Relaxed structures: HfNiGa

In HfNiGa, one Ga atom in 9 was replaced by Li or Zn. All runs used one cell of 27 atoms, in which the atoms and the lattice relaxed.

HfNiGa (P-62m), relaxed in r2SCAN:
{"group": "P-62m", "cell": {"a": 6.819, "c": 3.388}, "sites": [["Ga", "3g", 0, 0.2603, 0.5], ["Hf", "3f", 0, 0.598, 0], ["Ni", "1a", 0, 0, 0], ["Ni", "2d", "1/3", "2/3", 0.5]]}

Li substituting for Ga in HfNiGa (P-62m), 1 in 9, relaxed in r2SCAN:
27
Lattice="6.8389 0.0127 3.3688 -3.4134 5.9123 3.3788 -3.4304 -5.9163 3.3688" pbc="T T T"
Ga -0.856 -1.466 1.612
Ga 1.697 0.008 1.612
Li -0.813 1.409 1.579
Hf -2.005 3.472 3.305
Hf -2.001 -3.469 3.364
Hf 1.37 -2.373 3.372
Hf -2.694 0.015 3.359
Ni 0.025 -0.043 3.397
Hf 4.005 -0.001 3.364
Hf 1.334 2.341 3.359
Ga -4.972 0.025 5.036
Ni -3.405 2.003 5.025
Ni -0.032 3.95 5.025
Ga 2.464 4.319 5.036
Ni -0.03 -3.932 5.097
Ni -3.383 -1.942 5.062
Ni 3.42 -1.94 5.097
Ga -0.87 -1.508 5.15
Ga 1.741 -0.001 5.15
Ga -0.878 1.521 5.053
Ni 3.373 1.959 5.062
Ga 2.484 -4.302 5.156
Hf 1.372 -2.377 6.821
Hf -2.75 0.045 6.771
Hf 1.335 2.404 6.771
Ni -0.025 0.043 6.893
Ni 0.03 -0.052 9.927

Li substituting for Ga in HfNiGa (P-62m), 1 in 9, relaxed in PBEsol:
27
Lattice="6.8037 0.0097 3.3543 -3.3975 5.8847 3.3625 -3.4103 -5.8873 3.3543" pbc="T T T"
Ga -0.855 -1.467 1.611
Ga 1.698 0.007 1.611
Li -0.816 1.413 1.582
Hf -1.998 -3.46 3.349
Hf -2.682 0.015 3.344
Hf 3.995 0 3.349
Hf 1.328 2.33 3.344
Hf -1.997 3.46 3.293
Hf 1.364 -2.362 3.358
Ni 0.023 -0.039 3.382
Ni -3.367 -1.934 5.039
Ga -4.95 0.024 5.014
Ga -0.877 1.519 5.031
Ni 3.358 1.949 5.039
Ni -3.388 1.991 5.008
Ni -0.031 3.93 5.008
Ga 2.455 4.298 5.014
Ga 2.473 -4.283 5.124
Ni -0.028 -3.914 5.068
Ni 3.404 -1.933 5.068
Ga -0.867 -1.509 5.12
Ga 1.74 -0.003 5.12
Hf -2.736 0.04 6.739
Hf 1.333 2.389 6.739
Hf 1.367 -2.367 6.786
Ni -0.023 0.04 6.851
Ni 0.027 -0.046 9.897

Zn substituting for Ga in HfNiGa (P-62m), 1 in 9, relaxed in r2SCAN:
27
Lattice="6.8478 -0.0002 3.3551 -3.4242 5.931 3.3555 -3.4238 -5.9305 3.3551" pbc="T T T"
Ga -0.885 -1.54 1.662
Ga 1.777 -0.003 1.662
Zn -0.901 1.561 1.652
Hf -2.731 0.016 3.34
Ni 0.011 -0.02 3.343
Hf 1.352 2.373 3.34
Hf -2.035 3.525 3.332
Hf -2.049 -3.539 3.364
Hf 1.378 -2.388 3.356
Hf 4.09 0.005 3.364
Ni -0.006 -3.952 5.041
Ni -3.408 -1.955 5.025
Ni 3.425 -1.971 5.041
Ga -0.883 -1.536 5.049
Ga -5.037 0.007 5.032
Ga 1.772 -0.004 5.049
Ga -0.886 1.535 5.019
Ni -3.42 1.982 5.033
Ni 3.397 1.973 5.025
Ni -0.007 3.953 5.033
Ga 2.513 4.365 5.032
Ga 2.524 -4.371 5.074
Hf 1.377 -2.386 6.734
Hf -2.746 0.006 6.717
Hf 1.368 2.382 6.717
Ni -0.006 0.01 6.752
Ni 0.013 -0.023 10.036

Zn substituting for Ga in HfNiGa (P-62m), 1 in 9, relaxed in PBEsol:
27
Lattice="6.812 -0.0009 3.3416 -3.4069 5.9009 3.3419 -3.4053 -5.8998 3.3416" pbc="T T T"
Zn -0.899 1.557 1.649
Ga -0.882 -1.537 1.659
Ga 1.773 -0.005 1.659
Hf 1.372 -2.377 3.343
Hf -2.718 0.016 3.326
Ni 0.01 -0.017 3.33
Hf 1.345 2.362 3.326
Hf -2.026 3.509 3.319
Hf -2.04 -3.523 3.352
Hf 4.071 0.005 3.352
Ga 2.511 -4.35 5.05
Ni -0.005 -3.933 5.02
Ni 3.408 -1.962 5.02
Ni -3.391 -1.946 5.005
Ga -0.88 -1.532 5.026
Ga -5.012 0.007 5.011
Ga 1.767 -0.004 5.026
Ga -0.884 1.531 4.998
Ni -3.402 1.971 5.014
Ni 3.381 1.964 5.005
Ni -0.006 3.932 5.014
Ga 2.5 4.344 5.011
Hf 1.371 -2.375 6.705
Hf -2.734 0.006 6.689
Ni -0.006 0.01 6.717
Hf 1.362 2.371 6.689
Ni 0.012 -0.021 10.003
